Computed properties of YZrBi (P4/nmm)

The starting structure is a calculated one from the Alexandria database (agm005700896).

Structure relaxed by r2SCAN in the program VASP. Also run on that structure: N12 (VASP). Relaxed separately: PBEsol (Quantum ESPRESSO) and the machine-learned potential MACE-MPA-0.

Computing times, on virtual CPUs of a shared Intel Xeon server
Method | k-points | One run
r2SCAN (VASP) | 9×9×5 | not given
r2SCAN (GPAW) | 9×9×5 | 2.7 min on 8 CPUs
PBEsol (Quantum ESPRESSO) | 9×9×5 | not given
N12 (VASP) | 9×9×5 | not given
MACE-MPA-0 | n/a | under 1 s on 1 CPU
One run is the wall time to compute the 6-atom cell from scratch, at fixed geometry with those k-points, plus any analysis of its bands, orbitals and charges, which differs between methods.

N12 is a nonseparable gradient functional of the Minnesota family, fitted to molecules and solids. The density of states is a broadened average over interpolated bands, and can be 20% or more from the value at the Fermi level itself.

The crystal is tetragonal (P4/nmm). Its primitive cell in POSCAR format:
YZrBi
1.0
4.3664 0 0
0 4.3664 0
0 0 8.3903
Y Zr Bi
2 2 2
Direct
0.5 0 0.3504
0 0.5 0.6496
0 0 0
0.5 0.5 0
0.5 0 0.7337
0 0.5 0.2663

At 0 K, MACE-MPA-0 finds no imaginary vibration in a supercell of 24 atoms.

Property | r2SCAN | PBEsol | MACE-MPA-0 | N12
Formation energy (eV/atom) | −0.712 | −0.653 | −0.591 | n/a
Volume per atom (Å³) | 26.66 | 25.75 | 26.81 | n/a
Bulk modulus (GPa) | n/a | n/a | 84 | n/a
Density of states at E_F (states/eV per atom) | 0.82 | 0.89 | n/a | 0.91

It has no band gap in r2SCAN, and the states at the Fermi level are mainly Zr d and Y d.